Monoclinic HfZrAu4Cu2Zn4 from first principles

HfZrAu4Cu2Zn4 was modelled from ZrAu2CuZn2 (P-3m1) by replacing 50% of the Zr by Hf in an ordered pattern.

Method
Structure relaxed by r2SCAN in our DFT code. Relaxed separately: the hybrid HSE06 (our DFT code), PBEsol (our DFT code) and the machine-learned potential SevenNet-l3i5.

Computing times, on virtual CPUs of a shared AMD EPYC server
Method | k-points | One run
r2SCAN (our DFT code) | 8×8×8 | 2.5 min on 2 CPUs
PBEsol (our DFT code) | 8×8×8 | 98 s on 2 CPUs
MS1 (VASP) | 8×8×8 | not given
r2SCAN+SOC (our DFT code) | 8×8×8 | 1.7 min on 8 CPUs
HSE06 (our DFT code) | 8×8×8 | 88 s on 16 CPUs
HSEsol (our DFT code) | 8×8×8 | 88 s on 16 CPUs
SevenNet-l3i5 | n/a | under 1 s on 1 CPU
One run is the wall time to compute the 12-atom cell from scratch, at fixed geometry with those k-points, plus any analysis of its bands, orbitals and charges, which differs between methods.

HSE06 tends to make a metal's bands too wide and its moments too large, so a GGA is often nearer to measurement. The density of states is a broadened average over interpolated bands, and can be 20% or more from the value at the Fermi level itself.

Structure
The crystal is monoclinic (C2/m). Its primitive cell in POSCAR format:
HfZrAu4Cu2Zn4
1.0
4.3769 0 0
2.1884 3.8009 5.8893
-2.1884 -3.7881 5.8807
Cu Zn Hf Zr Au
2 4 1 1 4
Direct
0.9989 0.2485 0.2463
0.0011 0.7515 0.7537
0.6653 0.6868 0.0173
0.6685 0.17 0.5069
0.3347 0.3132 0.9827
0.3315 0.83 0.4931
0 0 0
0 0.5 0.5
0.6651 0.4607 0.7908
0.668 0.9454 0.2814
0.3349 0.5393 0.2092
0.332 0.0546 0.7186

Properties
Property | r2SCAN | HSE06 | PBEsol | SevenNet-l3i5
Formation energy (eV/atom) | −0.304 | −0.296 | −0.292 | −0.302
Volume per atom (Å³) | 16.29 | 16.59 | 15.95 | 16.80
Bulk modulus (GPa) | n/a | n/a | 141 | 109
Density of states within 0.4 eV of E_F (states/eV per atom) | 0.47 | 0.42 | 0.50 | n/a
Shear modulus (GPa) | n/a | n/a | 24 | 14
Debye temperature from elasticity (K) | n/a | n/a | 185 | 143

It has no band gap in r2SCAN. It has none in HSE06 or HSEsol either.

Stability
At 0 K, r2SCAN finds it unstable, with imaginary vibration at the zone centre (down to 26i cm⁻¹).